Crystal record: MgHgZnS3 (P3m1)

This crystal was built from CdHgZnS3 (P3m1; itself made from CdS by substitution) by replacing Cd by Mg.

How was it computed?
PBEsol: plane-wave DFT (VASP), gave the structure
PBE0@PBE: hybrid DFT (GPAW), at the PBEsol geometry
MACE-MPA-0: machine-learned potential, relaxed for itself
GLLB-SC: DFT with a model potential (GPAW), at the PBEsol geometry

Computing times, on virtual CPUs of a shared server
Method | k-points | One run
PBEsol (VASP) | 7×7×3 | not given
GLLB-SC (GPAW) | 7×7×3 | 43 s on 2 CPUs
PBE0@PBE (GPAW) | 4×4×2 | 1.7 min on 2 CPUs
MACE-MPA-0 | n/a | under 1 s on 1 CPU
One run is the wall time to compute the 6-atom cell from scratch, at fixed geometry with those k-points, plus any analysis of its bands, orbitals and charges, which differs between methods.

Spin-orbit coupling is left out of the properties listed below, though the crystal holds Hg. The formation energy's elemental references include the S8 molecule.

What does the calculation predict?
Band gap (eV): PBEsol gives 0.87, PBE0@PBE gives 2.64, GLLB-SC gives 2.12
Formation energy (eV/atom): PBEsol gives −0.772, MACE-MPA-0 gives −0.764
Volume per atom (Å³): PBEsol gives 22.34, MACE-MPA-0 gives 23.49
Bulk modulus (GPa): MACE-MPA-0 gives 56
Harmonic-mean electron mass (m_e): PBEsol gives 0.130, GLLB-SC gives 0.192
Harmonic-mean hole mass (m_e): PBEsol gives 0.33, GLLB-SC gives 0.46

In PBEsol the gap is direct; the valence edge is mainly S p.

What is known of its stability?
At 0 K, MACE-MPA-0 finds no imaginary vibration in a supercell of 24 atoms.

Where are the atoms?
The crystal is trigonal, P3m1 (No. 156), with a = 3.971 Å, c = 9.816 Å. Its sites are S 1a (0, 0, 0.760), 1c (2/3, 1/3, 0.429), 1b (1/3, 2/3, 0.066); Zn 1a (0, 0, 0.996); Mg 1c (2/3, 1/3, 0.677); Hg 1b (1/3, 2/3, 0.322). Mg has 4 S at 2.43 Å; Zn has 4 S at 2.32 to 2.39 Å; Hg has 4 S at 2.51 to 2.52 Å.